Crystal record: Cs2InBr5 (I4mm)

This crystal was derived from Cs2InCl5 (I4mm) by replacing Cl by Br.

The geometry is from r2SCAN (VASP, 450 eV cutoff) under symmetry constraints. Values from the hybrid HSE06 (VASP), PBEsol (VASP) and the machine-learned potential PET-OMat-S+D3(BJ) follow a separate relaxation.

Computing times, on virtual CPUs of a shared Intel Xeon server
Method | k-points | One run
r2SCAN (VASP) | 5×5×5 | 4.6 min on 1 CPU
PBEsol (VASP) | 5×5×5 | 2.2 min on 1 CPU
TPSS (VASP) | 5×5×5 | 5.6 min on 1 CPU
HSE06 (VASP) | 2×2×2 | 5.9 min on 1 CPU
PBE0 (VASP) | 2×2×2 | 3.6 min on 6 CPUs
PET-OMat-S+D3(BJ) | n/a | under 1 s on 1 CPU
One run is the wall time to compute the 8-atom cell from scratch, at fixed geometry with those k-points, plus any analysis of its bands, orbitals and charges, which differs between methods. Semilocal runs correct the energies, forces and stresses of HSE06 (VASP) and PBE0 (VASP) for a coarse k-mesh, and a single run's time leaves them out.

The formation energy's elemental references include the Br2 molecule. The HSE06 k-mesh is coarse, which can put its gap about 0.1 eV off.

{"space_group": "I4mm (No. 107)", "abc_angstrom": [8.083, 8.083, 10.304], "angles": [90, 90, 90], "sites": [["Br", "2a", 0, 0, 0.0368], ["Br", "8c", 0.273, 0.273, 0.2387], ["In", "2a", 0, 0, 0.7903], ["Cs", "4b", 0, 0.5, 0.4954]]}

In has 5 Br at 2.54 to 2.65 Å.

At 0 K, PBEsol finds a vibration that is very soft or unstable, though SG4 in the program VASP finds no imaginary vibration at the zone centre.

Property | r2SCAN | HSE06 | PBEsol | PET-OMat-S+D3(BJ)
Band gap (eV) | 3.07 | 3.87 | 2.52 | n/a
Formation energy (eV/atom) | −1.693 | −1.551 | −1.497 | −1.627
Volume per atom (Å³) | 42.07 | 43.68 | 40.16 | 41.42
Bulk modulus (GPa) | 10 | 8 | 10 | 10
Harmonic-mean electron mass (m_e) | 0.529 | n/a | 0.449 | n/a
Harmonic-mean hole mass (m_e) | n/a | n/a | 1.51 | n/a
Long-wavelength refractive index | n/a | n/a | 1.76 | n/a
Shear modulus (GPa) | 4 | 3 | 4 | 3

In r2SCAN the gap is direct; the valence edge is mainly Br p; the conduction edge is mainly In s and Br p.